Relaxed structures: BaSrHfTiO6

Biaxial strain was applied to BaSrHfTiO6 in the (001) plane. Positive strain is tensile. The atoms and the rest of the lattice relaxed, so that the only stress is the imposed one.

BaSrHfTiO6 (F-43m), relaxed in WC (GPAW):
{"group": "F-43m", "cell": {"a": 8.079}, "sites": [["Ba", "4c", 0.25, 0.25, 0.25], ["Hf", "4a", 0, 0, 0], ["O", "24f", 0, 0, 0.2566], ["Sr", "4d", 0.25, 0.25, 0.75], ["Ti", "4b", 0, 0, 0.5]]}

BaSrHfTiO6 (F-43m), -0.75% biaxial strain in the (001) plane, relaxed in PBEsol (VASP):
{"group": "I-4m2", "cell": {"a": 5.651, "c": 8.087}, "sites": [["Ba", "2c", 0, 0.5, 0.25], ["Hf", "2a", 0, 0, 0], ["O", "4e", 0, 0, 0.2556], ["O", "8g", 0.2437, 0.2437, 0.5], ["Sr", "2d", 0, 0.5, 0.75], ["Ti", "2b", 0, 0, 0.5]]}

BaSrHfTiO6 (F-43m), -0.75% biaxial strain in the (001) plane, relaxed in WC (GPAW):
{"group": "I-4m2", "cell": {"a": 5.67, "c": 8.114}, "sites": [["Ba", "2c", 0, 0.5, 0.25], ["Hf", "2a", 0, 0, 0], ["O", "4e", 0, 0, 0.2561], ["O", "8g", 0.2431, 0.2431, 0.5], ["Sr", "2d", 0, 0.5, 0.75], ["Ti", "2b", 0, 0, 0.5]]}

BaSrHfTiO6 (F-43m), -1.5% biaxial strain in the (001) plane, relaxed in PBEsol (VASP):
{"group": "I-4m2", "cell": {"a": 5.608, "c": 8.124}, "sites": [["Ba", "2c", 0, 0.5, 0.25], ["Hf", "2a", 0, 0, 0], ["O", "4e", 0, 0, 0.2551], ["O", "8g", 0.2434, 0.2434, 0.5], ["Sr", "2d", 0, 0.5, 0.75], ["Ti", "2b", 0, 0, 0.5]]}

BaSrHfTiO6 (F-43m), -1.5% biaxial strain in the (001) plane, relaxed in WC (GPAW):
{"group": "I-4m2", "cell": {"a": 5.627, "c": 8.151}, "sites": [["Ba", "2c", 0, 0.5, 0.25], ["Hf", "2a", 0, 0, 0], ["O", "4e", 0, 0, 0.2556], ["O", "8g", 0.2428, 0.2428, 0.5], ["Sr", "2d", 0, 0.5, 0.75], ["Ti", "2b", 0, 0, 0.5]]}

BaSrHfTiO6 (F-43m), -2.25% biaxial strain in the (001) plane, relaxed in PBEsol (VASP):
{"group": "I-4m2", "cell": {"a": 5.566, "c": 8.162}, "sites": [["Ba", "2c", 0, 0.5, 0.25], ["Hf", "2a", 0, 0, 0], ["O", "4e", 0, 0, 0.2547], ["O", "8g", 0.2431, 0.2431, 0.5], ["Sr", "2d", 0, 0.5, 0.75], ["Ti", "2b", 0, 0, 0.5]]}

BaSrHfTiO6 (F-43m), -2.25% biaxial strain in the (001) plane, relaxed in WC (GPAW):
{"group": "I-4m2", "cell": {"a": 5.584, "c": 8.189}, "sites": [["Ba", "2c", 0, 0.5, 0.25], ["Hf", "2a", 0, 0, 0], ["O", "4e", 0, 0, 0.2551], ["O", "8g", 0.2426, 0.2426, 0.5], ["Sr", "2d", 0, 0.5, 0.75], ["Ti", "2b", 0, 0, 0.5]]}

BaSrHfTiO6 (F-43m), -2.25% biaxial strain in the (001) plane, other dimensions held, relaxed in PBEsol (VASP):
{"group": "I-4m2", "cell": {"a": 5.566, "c": 8.052}, "sites": [["Ba", "2c", 0, 0.5, 0.25], ["Hf", "2a", 0, 0, 0], ["O", "4e", 0, 0, 0.2554], ["O", "8g", 0.2433, 0.2433, 0.5], ["Sr", "2d", 0, 0.5, 0.75], ["Ti", "2b", 0, 0, 0.5]]}

BaSrHfTiO6 (F-43m), -2.25% biaxial strain in the (001) plane, other dimensions held, relaxed in WC (GPAW):
{"group": "I-4m2", "cell": {"a": 5.584, "c": 8.079}, "sites": [["Ba", "2c", 0, 0.5, 0.25], ["Hf", "2a", 0, 0, 0], ["O", "4e", 0, 0, 0.2559], ["O", "8g", 0.2428, 0.2428, 0.5], ["Sr", "2d", 0, 0.5, 0.75], ["Ti", "2b", 0, 0, 0.5]]}
